Magnetic moments of Dy3V4Ni9C2 (P6/mmm)

The starting structure is that of Nd3Ni13B2 (P6/mmm), with Nd replaced by Dy, the Ni on one of its sites replaced by V, and B replaced by C.

VASP relaxed the atoms and the lattice in PBE, with PBE PAW potentials (C, V_pv, Ni_pv, Dy_3), a 520 eV cutoff, Gaussian smearing of 0.1 eV and 6×6×3 k-points along the computed cell's own vectors. The spins are collinear and spin–orbit coupling is left out, so no moment has an orbital part. An atom's moment is the part within a sphere round it, so the atoms' moments needn't add up to the cell's.

Computing times, on virtual CPUs of a shared Intel Xeon server
Method | k-points | Work | Runs | Total CPU time
PBE (VASP) | 6×6×3 | 1 cell of 18 atoms, relaxed | 5 | 3.1 h
A total includes any relaxation, mostly from another method's geometry, and further runs for band edges, spin states, other properties or references, whose cells and meshes can differ.

The 4f electrons of Dy are frozen in the core, as in Dy³⁺, so no computed moment includes theirs. By Hund's rules the free ion has 10 μB, from spin and orbit together, and a crystal's field can lower that. The PBE formation energy is against the pure elements, each relaxed by the same method, and has no fitted corrections. In a test on known compounds, such values lay typically 0.05 eV per atom from measured enthalpies, and over 0.18 in one case of ten. It doesn't show whether the crystal is stable against other compounds.

The crystal is hexagonal (P6/mmm). Its 18-atom cell in fractional coordinates:
a, b, c = 5.066, 5.066, 10.832 Å; α, β, γ = 90°, 90°, 120°
C 0.3333 0.6667 0
C 0.6667 0.3333 0
V 0.6667 0.3333 0.3165
V 0.3333 0.6667 0.3165
V 0.3333 0.6667 0.6835
V 0.6667 0.3333 0.6835
Ni 0.5 0.5 0.8791
Ni 0 0.5 0.5
Ni 0.5 0 0.5
Ni 0.5 0.5 0.5
Ni 0 0.5 0.1209
Ni 0.5 0 0.1209
Ni 0.5 0.5 0.1209
Ni 0 0.5 0.8791
Ni 0.5 0 0.8791
Dy 0 0 0.6725
Dy 0 0 0.3275
Dy 0 0 0

Spin moments in μB, without the 4f electrons of Dy, in the same order of atoms:
PBE: 0.00 0.00 0.00 0.00 0.00 0.00 0.00 0.00 0.00 0.00 0.00 0.00 0.00 0.00 0.00 0.00 0.00 0.00

Property | Method and value
Net spin moment of the 18-atom cell, without the 4f electrons of Dy | PBE gives 0.00 μB
Formation energy | PBE gives −0.133 eV/atom
Volume | PBE gives 13.38 Å³ per atom

In PBE the state given has no atom with a moment of 0.1 μB or more, and no gap or one of under 0.1 eV. Its spins started with sizes of 2.5 μB on V and 1.5 μB on Ni. The crystal was first relaxed from a start with parallel spins, and two other patterns of signs were then tried at that geometry. Both ended with much the same moments as the first. An order that wasn't tried may lie lower. The relaxation kept the symmetry of the atoms and their starting spins. Any distortions of under 0.02 Å were then averaged out.